Relaxed structures: AuIn2Sb2

One point defect at a time was put into AuIn2Sb2: Au-on-In antisite; Sb-on-Au antisite. The perfect cell has 30 atoms. Its lattice was held, and the atoms relaxed.

AuIn2Sb2 (P-1), relaxed in PBEsol (VASP):
{"group": "P-1", "cell": {"a": 6.498, "b": 6.522, "c": 6.556, "alpha": 90.0, "beta": 118.55, "gamma": 90.0}, "sites": [["Au", "2i", 0.2499, 0.2461, 0.9979], ["In", "2i", 0.2145, 0.5799, 0.2613], ["In", "2i", 0.2907, 0.5761, 0.7395], ["Sb", "2i", 0.0342, 0.0971, 0.2601], ["Sb", "2i", 0.4565, 0.0889, 0.727]]}

A neutral Au-on-In antisite in AuIn2Sb2 (P-1), 30-atom cell, relaxed in PBEsol (VASP):
30
Lattice="3.216 -6.5222 -5.6465 -3.453 6.5222 -5.5726 6.669 6.5222 -0.0739" pbc="T T T"
In 3.935 3.843 -10.118
In 0.49 2.668 -9.655
Sb 6.599 5.873 -8.662
Au 4.752 8.072 -8.644
Au 4.762 1.633 -8.458
Sb 2.883 -0.569 -8.376
Sb 2.72 5.983 -8.348
In 2.402 -3.757 -7.403
In 2.299 2.781 -7.358
In 5.444 3.807 -6.808
Au -1.149 3.544 -6.715
Sb 5.094 7.293 -5.948
Sb 4.977 0.594 -5.79
Sb -1.557 7.015 -5.774
Au 3.152 -1.623 -5.691
Sb 7.926 0.655 -5.665
Au 3.08 4.936 -5.696
Au 3.092 11.493 -5.669
Sb 1.386 0.625 -5.486
Sb 1.406 7.254 -5.5
In 0.629 3.808 -4.63
In 7.404 3.805 -4.621
In 3.95 9.33 -4.064
In 3.899 2.75 -3.99
Sb 3.375 5.901 -3.068
Au 1.563 1.591 -2.856
Sb 3.191 -0.944 -2.848
Sb 6.331 5.939 -2.764
In 5.949 2.821 -1.815
In 2.329 3.757 -1.201

A neutral Sb-on-Au antisite in AuIn2Sb2 (P-1), 30-atom cell, relaxed in PBEsol (VASP):
30
Lattice="3.216 -6.5222 -5.6465 -3.453 6.5222 -5.5726 6.669 6.5222 -0.0739" pbc="T T T"
In 3.982 3.716 -10.185
In 0.448 2.694 -9.368
Sb 2.942 -0.513 -8.761
Au 4.785 1.595 -8.489
Sb 2.902 5.909 -8.532
Sb 6.604 5.959 -8.474
Au 4.684 8.109 -8.411
In 2.38 -3.778 -7.599
In 2.477 2.711 -7.335
In 5.551 3.742 -6.803
In -1.248 3.788 -6.727
Sb 5.289 0.597 -5.78
Sb 3.185 -1.616 -5.689
Sb 1.132 0.616 -5.683
Au 3.163 4.894 -5.723
Sb 1.357 7.076 -5.744
Sb 4.845 7.148 -5.711
Au 3.062 11.488 -5.673
Sb 8.216 0.807 -5.595
Sb -1.745 7.084 -5.565
In 0.779 3.716 -4.659
In 7.29 3.785 -4.47
In 3.922 2.682 -4.084
In 3.801 9.343 -4.028
Au 1.518 1.571 -3.002
Sb 3.214 5.819 -2.962
Sb 6.188 6.045 -2.84
Sb 3.389 -0.48 -2.677
In 5.769 2.853 -1.816
In 2.433 3.519 -1.235
